Relaxed structures: Mn7Fe9

In Mn7Fe9, one Fe atom in 18 (next to 8 Fe) was replaced by Cr, Cu or Mo. All runs used one cell of 32 atoms, in which the atoms and the lattice relaxed.

Mn7Fe9 (Pm-3m), spin-polarized, relaxed in PBEsol:
{"group": "Pm-3m", "cell": {"a": 5.55}, "sites": [["Fe", "1a", 0, 0, 0], ["Fe", "8g", 0.25, 0.25, 0.25], ["Mn", "1b", 0.5, 0.5, 0.5], ["Mn", "3c", 0, 0.5, 0.5], ["Mn", "3d", 0, 0, 0.5]]}

Cr substituting for Fe (next to 8 Fe) in Mn7Fe9 (Pm-3m), 1 in 18, spin-polarized, relaxed in PBEsol:
{"group": "Fm-3m", "cell": {"a": 11.105}, "sites": [["Cr", "4a", 0, 0, 0], ["Fe", "4b", 0, 0, 0.5], ["Fe", "32f", 0.1249, 0.1249, 0.1249], ["Fe", "32f", 0.1251, 0.1251, 0.3749], ["Mn", "8c", 0.25, 0.25, 0.25], ["Mn", "24d", 0, 0.25, 0.25], ["Mn", "24e", 0, 0, 0.2498]]}

Cu substituting for Fe (next to 8 Fe) in Mn7Fe9 (Pm-3m), 1 in 18, spin-polarized, relaxed in PBEsol:
{"group": "Fm-3m", "cell": {"a": 11.101}, "sites": [["Cu", "4a", 0, 0, 0], ["Fe", "4b", 0, 0, 0.5], ["Fe", "32f", 0.1245, 0.1245, 0.3755], ["Fe", "32f", 0.1269, 0.1269, 0.1269], ["Mn", "8c", 0.25, 0.25, 0.25], ["Mn", "24d", 0, 0.25, 0.25], ["Mn", "24e", 0, 0, 0.2477]]}

Mo substituting for Fe (next to 8 Fe) in Mn7Fe9 (Pm-3m), 1 in 18, spin-polarized, relaxed in PBEsol:
{"group": "Fm-3m", "cell": {"a": 11.153}, "sites": [["Fe", "4b", 0, 0, 0.5], ["Fe", "32f", 0.125, 0.125, 0.375], ["Fe", "32f", 0.1272, 0.1272, 0.1272], ["Mn", "8c", 0.25, 0.25, 0.25], ["Mn", "24d", 0, 0.25, 0.25], ["Mn", "24e", 0, 0, 0.2513], ["Mo", "4a", 0, 0, 0]]}
